Relaxed structures: BaMoAsO6

In BaMoAsO6, every As atom was replaced by P or Sb. Each began in the structure of BaMoAsO6, and the atoms and the lattice relaxed within its symmetry.

BaMoPO6 (P-31c), spin-polarized, relaxed in PBEsol (VASP):
{"group": "P-31c", "cell": {"a": 5.004, "c": 11.209}, "sites": [["Ba", "2b", 0, 0, 0], ["Mo", "2c", "1/3", "2/3", 0.25], ["O", "12i", 0.0342, 0.4135, 0.6594], ["P", "2d", "1/3", "2/3", 0.75]]}

BaMoSbO6 (P-31c), relaxed in PBEsol (VASP):
{"group": "P-31c", "cell": {"a": 5.383, "c": 11.118}, "sites": [["Ba", "2b", 0, 0, 0], ["Mo", "2c", "1/3", "2/3", 0.25], ["O", "12i", 0.0115, 0.405, 0.1489], ["Sb", "2d", "1/3", "2/3", 0.75]]}

BaMoPO6 (P-31c), held on the lattice of BaMoAsO6, spin-polarized, relaxed in r2SCAN (VASP):
{"group": "P-31c", "cell": {"a": 5.165, "c": 11.324}, "sites": [["Ba", "2b", 0, 0, 0], ["Mo", "2c", "1/3", "2/3", 0.25], ["O", "12i", 0.0354, 0.4201, 0.661], ["P", "2d", "1/3", "2/3", 0.75]]}

BaMoPO6 (P-31c), held on the lattice of BaMoAsO6, spin-polarized, relaxed in PBEsol (VASP):
{"group": "P-31c", "cell": {"a": 5.177, "c": 11.189}, "sites": [["Ba", "2b", 0, 0, 0], ["Mo", "2c", "1/3", "2/3", 0.25], ["O", "12i", 0.0333, 0.4197, 0.6595], ["P", "2d", "1/3", "2/3", 0.75]]}
